Relaxed structures: CaFeO2Cl

In CaFeO2Cl, a fraction x of the Cl atoms was replaced by Br. Every composition used one cell of 10 atoms with 2 of these sites, and the atoms and the lattice relaxed.

CaFeO2Cl (C2/m), spin-polarized, relaxed in r2SCAN (VASP):
{"group": "C2/m", "cell": {"a": 10.044, "b": 3.824, "c": 8.774, "beta": 103.77}, "sites": [["Ca", "4i", 0.1084, 0, 0.2939], ["Cl", "4i", 0.1648, 0, 0.6246], ["Fe", "4i", 0.1385, 0.5, 0.9997], ["O", "4i", 0.0221, 0.5, 0.1616], ["O", "4i", 0.1859, 0, 0.0608]]}

CaFeO2Cl (C2/m), spin-polarized, relaxed in PBEsol (VASP):
{"group": "C2/m", "cell": {"a": 9.671, "b": 3.803, "c": 8.729, "beta": 103.53}, "sites": [["Ca", "4i", 0.1038, 0, 0.2916], ["Cl", "4i", 0.1654, 0, 0.6235], ["Fe", "4i", 0.1427, 0.5, 0.0148], ["O", "4i", 0.0228, 0.5, 0.1613], ["O", "4i", 0.1773, 0, 0.0468]]}

Ca2Fe2O4BrCl (Cm), spin-polarized, relaxed in PBEsol (VASP):
{"group": "Cm", "cell": {"a": 9.802, "b": 3.816, "c": 8.861, "beta": 103.48}, "sites": [["Br", "2a", 0.3378, 0.5, 0.3753], ["Ca", "2a", 0.103, 0, 0.2845], ["Ca", "2a", 0.3963, 0.5, 0.7165], ["Cl", "2a", 0.1669, 0, 0.6256], ["Fe", "2a", 0.1422, 0.5, 0.0117], ["Fe", "2a", 0.3565, 0, 0.9877], ["O", "2a", 0.0235, 0.5, 0.1569], ["O", "2a", 0.1755, 0, 0.0416], ["O", "2a", 0.3229, 0.5, 0.9574], ["O", "2a", 0.4755, 0, 0.8428]]}

CaFeO2Br (C2/m), spin-polarized, relaxed in PBEsol (VASP):
{"group": "C2/m", "cell": {"a": 9.899, "b": 3.83, "c": 8.994, "beta": 103.26}, "sites": [["Br", "4i", 0.1639, 0, 0.6267], ["Ca", "4i", 0.101, 0, 0.2768], ["Fe", "4i", 0.143, 0.5, 0.0101], ["O", "4i", 0.0243, 0.5, 0.1531], ["O", "4i", 0.1753, 0, 0.0385]]}
